Relaxed structures: NbS2

Biaxial strain was applied to NbS2 in the (0001) plane. Positive strain is tensile. The atoms and the rest of the lattice relaxed, so that the only stress is the imposed one.

NbS2 (R-3m), relaxed in LDA (GPAW):
{"group": "R-3m", "cell": {"a": 3.285, "c": 17.711}, "sites": [["Nb", "3a", 0, 0, 0], ["S", "6c", 0, 0, 0.2462]]}

NbS2 (R-3m), relaxed in optB88-vdW (CP2K):
{"group": "R-3m", "cell": {"a": 3.391, "c": 18.281}, "sites": [["Nb", "3a", 0, 0, 0], ["S", "6c", 0, 0, 0.2484]]}

NbS2 (R-3m), -0.5% biaxial strain in the (0001) plane, relaxed in r2SCAN+D3(BJ) (our DFT code):
{"group": "R-3m", "cell": {"a": 3.353, "c": 18.139}, "sites": [["Nb", "3a", 0, 0, 0], ["S", "6c", 0, 0, 0.2488]]}

NbS2 (R-3m), -0.5% biaxial strain in the (0001) plane, relaxed in rVV10 (our DFT code):
{"group": "R-3m", "cell": {"a": 3.392, "c": 18.279}, "sites": [["Nb", "3a", 0, 0, 0], ["S", "6c", 0, 0, 0.2481]]}

NbS2 (R-3m), -0.5% biaxial strain in the (0001) plane, relaxed in HSE06+D3(BJ) (our DFT code):
{"group": "R-3m", "cell": {"a": 3.278, "c": 17.619}, "sites": [["Nb", "3a", 0, 0, 0], ["S", "6c", 0, 0, 0.2455]]}

NbS2 (R-3m), -1% biaxial strain in the (0001) plane, relaxed in r2SCAN+D3(BJ) (our DFT code):
{"group": "R-3m", "cell": {"a": 3.336, "c": 18.176}, "sites": [["Nb", "3a", 0, 0, 0], ["S", "6c", 0, 0, 0.2486]]}

NbS2 (R-3m), -1% biaxial strain in the (0001) plane, relaxed in rVV10 (our DFT code):
{"group": "R-3m", "cell": {"a": 3.375, "c": 18.325}, "sites": [["Nb", "3a", 0, 0, 0], ["S", "6c", 0, 0, 0.2479]]}

NbS2 (R-3m), -1% biaxial strain in the (0001) plane, relaxed in HSE06+D3(BJ) (our DFT code):
{"group": "R-3m", "cell": {"a": 3.262, "c": 17.65}, "sites": [["Nb", "3a", 0, 0, 0], ["S", "6c", 0, 0, 0.2453]]}

NbS2 (R-3m), -1.5% biaxial strain in the (0001) plane, relaxed in r2SCAN+D3(BJ) (our DFT code):
{"group": "R-3m", "cell": {"a": 3.32, "c": 18.214}, "sites": [["Nb", "3a", 0, 0, 0], ["S", "6c", 0, 0, 0.2483]]}

NbS2 (R-3m), -1.5% biaxial strain in the (0001) plane, relaxed in rVV10 (our DFT code):
{"group": "R-3m", "cell": {"a": 3.358, "c": 18.372}, "sites": [["Nb", "3a", 0, 0, 0], ["S", "6c", 0, 0, 0.2477]]}

NbS2 (R-3m), -1.5% biaxial strain in the (0001) plane, relaxed in LDA (GPAW):
{"group": "R-3m", "cell": {"a": 3.236, "c": 17.826}, "sites": [["Nb", "3a", 0, 0, 0], ["S", "6c", 0, 0, 0.2455]]}

NbS2 (R-3m), -1.5% biaxial strain in the (0001) plane, relaxed in HSE06+D3(BJ) (our DFT code):
{"group": "R-3m", "cell": {"a": 3.246, "c": 17.681}, "sites": [["Nb", "3a", 0, 0, 0], ["S", "6c", 0, 0, 0.245]]}

NbS2 (R-3m), -1.5% biaxial strain in the (0001) plane, relaxed in optB88-vdW (CP2K):
{"group": "R-3m", "cell": {"a": 3.34, "c": 18.419}, "sites": [["Nb", "3a", 0, 0, 0], ["S", "6c", 0, 0, 0.2478]]}

NbS2 (R-3m), -1.5% biaxial strain in the (0001) plane, other dimensions held, relaxed in r2SCAN+D3(BJ) (our DFT code):
{"group": "R-3m", "cell": {"a": 3.32, "c": 18.102}, "sites": [["Nb", "3a", 0, 0, 0], ["S", "6c", 0, 0, 0.2479]]}

NbS2 (R-3m), -1.5% biaxial strain in the (0001) plane, other dimensions held, relaxed in rVV10 (our DFT code):
{"group": "R-3m", "cell": {"a": 3.358, "c": 18.233}, "sites": [["Nb", "3a", 0, 0, 0], ["S", "6c", 0, 0, 0.2472]]}

NbS2 (R-3m), -1.5% biaxial strain in the (0001) plane, other dimensions held, relaxed in HSE06+D3(BJ) (our DFT code):
{"group": "R-3m", "cell": {"a": 3.246, "c": 17.584}, "sites": [["Nb", "3a", 0, 0, 0], ["S", "6c", 0, 0, 0.2446]]}
